Crystal record: Hf2TaVS8 (P3m1)

Hf2TaVS8 was derived from Hf2TaSnS8 (P3m1; itself made from HfS2 by substitution) by replacing Sn by Zr, then replacing Zr by V.

r2SCAN+rVV10: meta-GGA DFT (our DFT code), gave the structure
HSE06: hybrid DFT (our DFT code), at the r2SCAN+rVV10 geometry

Computing times, on virtual CPUs of a shared AMD EPYC server
Method | k-points | One run
r2SCAN+rVV10 (our DFT code) | 10×10×2 | 1.7 min on 2 CPUs
r2SCAN (our DFT code) | 10×10×2 | 3.2 min on 1 CPU
HSE06 (our DFT code) | 10×10×2 | 2.4 min on 16 CPUs
PBEsol+DMFT (w2dynamics) | 12×12×2 | not given
One run is the wall time to compute the 12-atom cell from scratch, at fixed geometry with those k-points, plus any analysis of its bands, orbitals and charges, which differs between methods. DMFT's k-points and times are for primitive cells, which can have fewer atoms, and one run covers its bands and all the iterations of its loop.

A machine-learned potential finds that this structure, once disturbed, distorts and gains at least 6 meV per atom. r2SCAN+rVV10 tends to overstate a metal's moments. The formation energy's elemental references include the S8 molecule. HSE06 tends to make a metal's bands too wide and its moments too large, so a GGA is often nearer to measurement. The density of states is a broadened average over interpolated bands, and can be 20% or more from the value at the Fermi level itself. Bulk Hf2TaVS8 was computed with parallel spins. At its relaxed geometry under rVV10, the lower of two antiparallel starts ends within 15 meV per magnetic atom, so the true order is left open.

The crystal is trigonal, P3m1 (No. 156), with a = 3.489 Å, c = 23.259 Å. Its sites are S 1c (2/3, 1/3, 0.1905), 1b (1/3, 2/3, 0.0628), 1c (2/3, 1/3, 0.4449), 1b (1/3, 2/3, 0.3194), 1c (2/3, 1/3, 0.6815), 1b (1/3, 2/3, 0.5593), 1c (2/3, 1/3, 0.9339), 1b (1/3, 2/3, 0.8076); V 1a (0, 0, 0.5018); Hf 1a (0, 0, 0.9986), 1a (0, 0, 0.2552); Ta 1a (0, 0, 0.7444).

Method | Formation energy (eV/atom) | Spin moment per atom (μB) | Volume per atom (Å³) | Density of states within 0.4 eV of E_F (states/eV per atom)
r2SCAN+rVV10 | −1.487 | 0.09 | 20.44 | 0.33
HSE06 | n/a | 0.09 | n/a | 0.23

It has no band gap in r2SCAN+rVV10, and the states at the Fermi level are mainly V d, Ta d and S p. It has none in HSE06 either. VdW-DF2 in the program VASP disagrees on the volume per atom, giving 22.60 Å³. Dynamical mean-field theory (PBEsol+DMFT in w2dynamics; U = 4.9 eV and J = 0.64 eV on V d; a static U of 3 eV on S p) describes the paramagnet at 600 K. Such results depend on U and J, and some true Mott insulators stay metals. The paramagnet is a metal whose quasiparticles are damped, so its mass enhancement is rough. It has a mass enhancement of 2.0 and unscreened d moments of up to 1.1 μB.

At 0 K, r2SCAN+rVV10 finds a vibration that is very soft or unstable.